MgZn3SnSiO8 (R3m)

This crystal was modelled from Mg4SnSiO8 (F-43m; itself made from Mg2SiO4 by substitution) by replacing 75% of the Mg by Zn in an ordered pattern.

Method
Structure relaxed by r2SCAN in our DFT code. Also run on that structure: the hybrid HSE06 (VASP). Relaxed separately: PBEsol (our DFT code).

Computing times, on virtual CPUs of a shared Intel Xeon (Granite Rapids) server
Method | k-points | One run
r2SCAN (our DFT code) | 5×5×5 | 2 min on 1 CPU
PBEsol (our DFT code) | 5×5×5 | 72 s on 1 CPU
r2SCAN+D3(BJ)-ATM (our DFT code) | 5×5×5 | 40 s on 1 CPU
HSE06 (VASP) | 3×3×3 | not given
One run is the wall time to compute the 14-atom cell from scratch, at fixed geometry with those k-points, plus any analysis of its bands, orbitals and charges, which differs between methods.

Structure
The crystal is trigonal (R3m). Its primitive cell in POSCAR format:
MgZn3SnSiO8
1.0
0 4.1883 4.1883
4.2078 -0.0195 4.2078
4.1883 4.1883 0
O Zn Mg Si Sn
8 3 1 1 1
Direct
0.1343 0.1316 0.1343
0.5997 0.1316 0.1343
0.1343 0.1316 0.5997
0.1337 0.5989 0.1337
0.6317 0.6395 0.6317
0.097 0.6395 0.6317
0.6317 0.6395 0.097
0.6349 0.0954 0.6349
0.3761 0.3731 0.3761
0.8746 0.3731 0.3761
0.3761 0.3731 0.8746
0.3752 0.8745 0.3752
0.75 0.7499 0.75
0.0005 0.9984 0.0005

Stability
At 0 K, r2SCAN finds no imaginary vibration at the zone centre.

Properties
Band gap (eV): r2SCAN gives 2.30, HSE06 gives 3.48, PBEsol gives 1.57
Formation energy (eV/atom): r2SCAN gives −2.079, PBEsol gives −1.917
Volume per atom (Å³): r2SCAN gives 10.57, PBEsol gives 10.58
Mean static permittivity: r2SCAN gives 13.2, PBEsol gives 14.3
Bulk modulus (GPa): PBEsol gives 170
Harmonic-mean electron mass (m_e): r2SCAN gives 0.288, PBEsol gives 0.257

In r2SCAN the gap is direct; the valence edge is mainly O p; the conduction edge is mainly O s, Zn s and Sn s.